Relaxed structures: NaO2Cl

Films of NaO2Cl were cut with (001), (010), (100) or (110) faces. Each has the bulk's composition, and bare surfaces. The in-plane lattice was held at the bulk's, and all atoms relaxed.

The (001) surface of NaO2Cl (C2/c), 11.4 Å film, relaxed in HSE06:
16
Lattice="4.6437 0.0297 0 -0.0228 4.6437 0 0 0 22.6325" pbc="T T F"
O 3.608 4.142 6.555
Cl 3.854 2.612 6.683
Na 1.364 0.088 7.104
O 0.613 2.365 7.352
O 1.724 0.179 9.409
Na 0.953 2.437 9.832
Cl 3.157 4.652 9.943
O 3.348 3.17 10.387
O 0.86 1.912 12.245
Cl 1.05 0.43 12.69
Na 3.255 2.645 12.8
O 2.506 0.259 13.224
O 3.595 2.717 15.281
Na 2.867 0.351 15.528
Cl 0.353 2.47 15.949
O 0.599 0.94 16.078

The (001) surface of NaO2Cl (C2/c), 11.4 Å film, relaxed in PBEsol:
16
Lattice="4.5867 0 0 -0.0518 4.5864 0 0 0 22.6325" pbc="T T F"
O 3.385 4.055 6.572
Cl 3.575 2.534 6.922
Na 1.191 0.08 7.11
O 0.468 2.321 7.458
O 1.679 0.195 9.403
Cl 3.156 0.028 9.932
Na 0.933 2.419 9.861
O 3.301 3.126 10.415
O 0.824 1.867 12.218
Cl 1.02 0.378 12.7
Na 3.191 2.573 12.771
O 2.497 0.211 13.23
O 3.656 2.672 15.175
Na 2.985 0.326 15.523
Cl 0.549 2.459 15.711
O 0.739 0.938 16.061

The (001) surface of NaO2Cl (C2/c), 11.4 Å film, relaxed in r2SCAN:
16
Lattice="4.5614 -0.0208 0 -0.0723 4.5609 0 0 0 22.6325" pbc="T T F"
O 3.29 4.051 6.628
Cl 3.468 2.537 6.997
Na 1.124 0.119 7.14
O 0.394 2.346 7.499
O 1.671 0.217 9.417
Cl 3.146 0.054 9.942
Na 0.916 2.432 9.88
O 3.264 3.128 10.421
O 0.814 1.818 12.212
Cl 1.005 0.331 12.69
Na 3.162 2.513 12.752
O 2.48 0.168 13.215
O 3.684 2.6 15.133
Na 3.027 0.266 15.492
Cl 0.61 2.409 15.635
O 0.789 0.895 16.004

The (001) surface of NaO2Cl (C2/c), 11.4 Å film, relaxed in r2SCAN+rVV10:
16
Lattice="4.5139 -0.0457 0 -0.0968 4.5131 0 0 0 22.6325" pbc="T T F"
O 3.158 3.995 6.678
Cl 3.324 2.491 7.094
Na 1.043 0.129 7.174
O 0.309 2.327 7.562
O 1.648 0.231 9.434
Na 0.893 2.422 9.901
Cl 3.125 0.073 9.953
O 3.217 3.1 10.435
O 0.792 1.771 12.197
Cl 0.981 0.285 12.68
Na 3.116 2.449 12.732
O 2.458 0.127 13.199
O 3.7 2.544 15.071
Na 3.063 0.229 15.458
Cl 0.685 2.38 15.539
O 0.851 0.876 15.955

The (010) surface of NaO2Cl (C2/c), 12.9 Å film, relaxed in HSE06:
32
Lattice="6.4717 0.0378 0 -2.9853 5.8435 0 0 0 24.1957" pbc="T T F"
Cl 0.125 2.931 6.515
Na 1.618 0.009 6.779
O 3.801 0.775 6.879
O 2.922 5.125 6.879
O 1.141 2.186 7.429
O -0.891 3.677 7.429
Cl 4.854 0.028 7.746
Na 3.361 2.95 7.832
Na 0.125 2.931 9.685
Cl 1.618 0.009 9.895
O 4.36 2.171 10.112
O 2.362 3.729 10.112
O 0.626 0.802 10.794
O -0.375 5.061 10.794
Cl 3.361 2.95 11.019
Na 4.854 0.028 11.168
Na 1.618 0.009 13.028
Cl 0.125 2.931 13.176
O 3.861 0.821 13.401
O 2.861 5.08 13.401
O 1.124 2.152 14.084
O -0.874 3.711 14.084
Cl 4.854 0.028 14.301
Na 3.361 2.95 14.51
Cl 1.618 0.009 16.45
Na 0.125 2.931 16.364
O 4.377 2.205 16.767
O 2.345 3.695 16.767
O 0.565 0.756 17.317
O -0.314 5.106 17.317
Na 4.854 0.028 17.417
Cl 3.361 2.95 17.68

The (010) surface of NaO2Cl (C2/c), 12.9 Å film, relaxed in PBEsol:
32
Lattice="6.4469 0 0 -3.0078 5.7883 0 0 0 24.1957" pbc="T T F"
Cl 0.108 2.894 6.596
Na 1.612 0 6.813
O 3.776 0.765 6.949
O 2.887 5.024 6.949
O 1.137 2.138 7.515
O -0.921 3.65 7.515
Cl 4.835 0 7.825
Na 3.331 2.894 7.939
Na 0.108 2.894 9.718
Cl 1.612 0 9.896
O 4.341 2.104 10.161
O 2.322 3.685 10.161
O 0.608 0.802 10.806
O -0.392 4.986 10.806
Cl 3.331 2.894 11.079
Na 4.835 0 11.204
Na 1.612 0 12.992
Cl 0.108 2.894 13.117
O 3.831 0.802 13.39
O 2.832 4.986 13.39
O 1.117 2.104 14.035
O -0.901 3.685 14.035
Cl 4.835 0 14.3
Na 3.331 2.894 14.478
Na 0.108 2.894 16.257
Cl 1.612 0 16.371
O 4.36 2.138 16.68
O 2.303 3.65 16.68
O 0.553 0.764 17.247
O -0.337 5.024 17.247
Na 4.835 0 17.383
Cl 3.331 2.894 17.6

The (010) surface of NaO2Cl (C2/c), 12.9 Å film, relaxed in r2SCAN:
32
Lattice="6.4309 -0.0503 0 -3.0454 5.7611 0 0 0 24.1957" pbc="T T F"
Cl 0.085 2.868 6.625
Na 1.608 -0.013 6.852
O 3.77 0.725 7.026
O 2.831 4.961 7.026
O 1.113 2.121 7.547
O -0.943 3.615 7.547
Cl 4.823 -0.038 7.903
Na 3.3 2.843 8.017
Na 0.085 2.868 9.724
Cl 1.608 -0.013 9.885
O 4.308 2.06 10.207
O 2.293 3.625 10.207
O 0.605 0.781 10.797
O -0.435 4.955 10.797
Cl 3.3 2.843 11.129
Na 4.823 -0.038 11.235
Na 1.608 -0.013 12.961
Cl 0.085 2.868 13.067
O 3.82 0.756 13.398
O 2.78 4.93 13.398
O 1.092 2.086 13.988
O -0.922 3.65 13.988
Cl 4.823 -0.038 14.31
Na 3.3 2.843 14.472
Na 0.085 2.868 16.179
Cl 1.608 -0.013 16.293
O 4.328 2.095 16.649
O 2.273 3.59 16.649
O 0.555 0.75 17.17
O -0.385 4.986 17.17
Na 4.823 -0.038 17.344
Cl 3.3 2.843 17.571

The (010) surface of NaO2Cl (C2/c), 12.9 Å film, relaxed in r2SCAN+rVV10:
32
Lattice="6.3868 -0.1022 0 -3.0717 5.7091 0 0 0 24.1957" pbc="T T F"
Cl 0.061 2.829 6.674
Na 1.597 -0.026 6.874
O 3.745 0.691 7.1
O 2.763 4.865 7.1
O 1.086 2.081 7.597
O -0.964 3.577 7.597
Cl 4.79 -0.077 7.982
Na 3.254 2.778 8.104
Na 0.061 2.829 9.74
Cl 1.597 -0.026 9.882
O 4.259 1.997 10.255
O 2.249 3.559 10.255
O 0.596 0.766 10.798
O -0.474 4.892 10.798
Cl 3.254 2.778 11.18
Na 4.79 -0.077 11.267
Na 1.597 -0.026 12.928
Cl 0.061 2.829 13.015
O 3.789 0.715 13.398
O 2.719 4.841 13.398
O 1.066 2.048 13.94
O -0.944 3.61 13.94
Cl 4.79 -0.077 14.314
Na 3.254 2.778 14.456
Na 0.061 2.829 16.091
Cl 1.597 -0.026 16.214
O 4.279 2.03 16.598
O 2.229 3.526 16.598
O 0.552 0.742 17.095
O -0.43 4.916 17.095
Na 4.79 -0.077 17.322
Cl 3.254 2.778 17.522

The (110) surface of NaO2Cl (C2/c), 12.9 Å film, relaxed in HSE06:
24
Lattice="6.4721 0.0251 0 -1.4928 4.3972 0 0 0 24.5997" pbc="T T F"
Cl 1.626 3.306 6.34
O 2.094 0.046 6.597
O 2.707 3.352 7.474
Na 4.924 4.194 7.485
O 5.387 1.973 8.275
Na 3.11 1.17 8.475
O 0.906 0.939 9.465
Cl -0.111 2.119 9.48
O 3.64 0.505 10.811
Cl 3.145 3.707 10.785
Na 1.414 0.29 11.738
O 4.135 3.85 11.982
O 0.419 2.469 12.618
Na 4.632 1.632 12.862
O 2.406 1.417 13.789
Cl 1.408 2.612 13.815
O 5.14 0.983 15.135
Cl 4.664 4.2 15.119
Na 2.936 0.751 16.125
O -0.833 4.346 16.324
Na -0.371 2.125 17.115
O 1.846 2.967 17.126
O 3.953 1.876 18.003
Cl 2.928 3.013 18.259

The (110) surface of NaO2Cl (C2/c), 12.9 Å film, relaxed in PBEsol:
24
Lattice="6.4469 0 0 -1.5039 4.3331 0 0 0 24.5997" pbc="T T F"
Cl 1.551 3.206 6.435
O 2.043 0.059 6.611
Na 4.854 4.152 7.534
O 2.65 3.301 7.578
O 5.324 1.962 8.327
Na 3.08 1.129 8.526
O 0.898 0.932 9.513
Cl -0.131 2.125 9.542
O 3.604 0.486 10.811
Cl 3.115 3.614 10.778
Na 1.405 0.299 11.758
O 4.116 3.756 11.99
O 0.395 2.445 12.61
Na 4.611 1.569 12.842
O 2.412 1.383 13.788
Cl 1.396 2.588 13.822
O 5.118 0.936 15.086
Cl 4.643 4.076 15.058
Na 2.936 0.74 16.074
O -0.812 4.24 16.273
O 1.861 2.9 17.022
Na -0.342 2.05 17.065
O 3.972 1.81 17.989
Cl 2.961 2.996 18.164

The (110) surface of NaO2Cl (C2/c), 12.9 Å film, relaxed in r2SCAN:
24
Lattice="6.4309 -0.0336 0 -1.5227 4.2998 0 0 0 24.5997" pbc="T T F"
Cl 1.465 3.133 6.49
O 1.995 0.03 6.662
O 2.575 3.245 7.615
Na 4.767 4.106 7.574
O 5.261 1.924 8.367
Na 3.036 1.084 8.56
O 0.855 0.94 9.536
Cl -0.16 2.141 9.559
O 3.583 0.443 10.822
Cl 3.07 3.537 10.781
Na 1.389 0.304 11.768
O 4.078 3.69 11.98
O 0.39 2.429 12.619
Na 4.602 1.516 12.831
O 2.408 1.377 13.777
Cl 1.398 2.582 13.819
Cl 4.628 3.978 15.04
O 5.135 0.879 15.064
Na 2.955 0.735 16.04
O -0.793 4.195 16.233
Na -0.299 2.013 17.026
O 1.893 2.874 16.984
O 3.996 1.789 17.937
Cl 3.003 2.986 18.11

The (110) surface of NaO2Cl (C2/c), 12.9 Å film, relaxed in r2SCAN+rVV10:
24
Lattice="6.3876 -0.0686 0 -1.5363 4.2446 0 0 0 24.5997" pbc="T T F"
Cl 1.378 3.053 6.545
O 1.936 0.02 6.694
Na 4.663 4.05 7.613
O 2.489 3.182 7.668
O 5.175 1.893 8.422
Na 2.976 1.042 8.6
O 0.814 0.94 9.574
Cl -0.195 2.146 9.607
O 3.542 0.405 10.831
Cl 3.012 3.442 10.782
Na 1.37 0.308 11.782
O 4.025 3.599 11.976
O 0.379 2.405 12.624
Na 4.57 1.451 12.817
O 2.398 1.354 13.769
Cl 1.392 2.562 13.818
O 5.126 0.819 15.026
Cl 4.599 3.858 14.993
Na 2.964 0.718 15.999
O -0.771 4.11 16.178
O 1.915 2.822 16.931
Na -0.259 1.954 16.986
O 4.004 1.739 17.906
Cl 3.025 2.951 18.055
